Computed properties of LaMn2Ag3 (P6/mmm)

LaMn2Ag3 was built from LaMn2Ni3 (P6/mmm) by replacing Ni by Ag.

Method
The geometry is from PBEsol (VASP, 520 eV cutoff) under symmetry constraints. Single-point runs followed with r2SCAN (VASP). Values from the machine-learned potential MACE-MPA-0 follow a separate relaxation.

Computing times, on virtual CPUs of a shared server
Method | k-points | One run
PBEsol (VASP) | 8×8×9 | 2.6 min on 4 CPUs
r2SCAN (VASP) | 8×8×9 | 8 min on 4 CPUs
MACE-MPA-0 | n/a | under 1 s on 1 CPU
One run is the wall time to compute the 6-atom cell from scratch, at fixed geometry with those k-points, plus any analysis of its bands, orbitals and charges, which differs between methods.

The density of states is a broadened average over interpolated bands, and can be 20% or more from the value at the Fermi level itself. The formation energy's elemental references include antiferromagnetic fcc Mn. Bulk LaMn2Ag3 was computed with parallel spins. At its relaxed geometry under PBEsol, the lower of two antiparallel starts ends within 15 meV per magnetic atom, so the true order is left open.

Structure
data_LaMn2Ag3
_symmetry_space_group_name_H-M 'P6/mmm'
_symmetry_Int_Tables_number 191
_cell_length_a 5.491
_cell_length_b 5.491
_cell_length_c 4.409
_cell_angle_alpha 90
_cell_angle_beta 90
_cell_angle_gamma 120
loop_
_atom_site_label
_atom_site_fract_x
_atom_site_fract_y
_atom_site_fract_z
Mn1 0.3333 0.6667 0
Ag1 0 0.5 0.5
La1 0 0 0

Properties
Property | PBEsol | MACE-MPA-0 | r2SCAN
Formation energy (eV/atom) | 0.151 | 0.082 | n/a
Spin moment per atom (μB) | 1.19 | n/a | 1.30
Volume per atom (Å³) | 19.19 | 20.76 | n/a
Bulk modulus (GPa) | n/a | 70 | n/a
Density of states at E_F (states/eV per atom) | 0.83 | n/a | 0.60

It has no band gap in PBEsol.

Stability
At 0 K, MACE-MPA-0 finds a vibration that is very soft or unstable. In PBEsol it is unstable against its elements.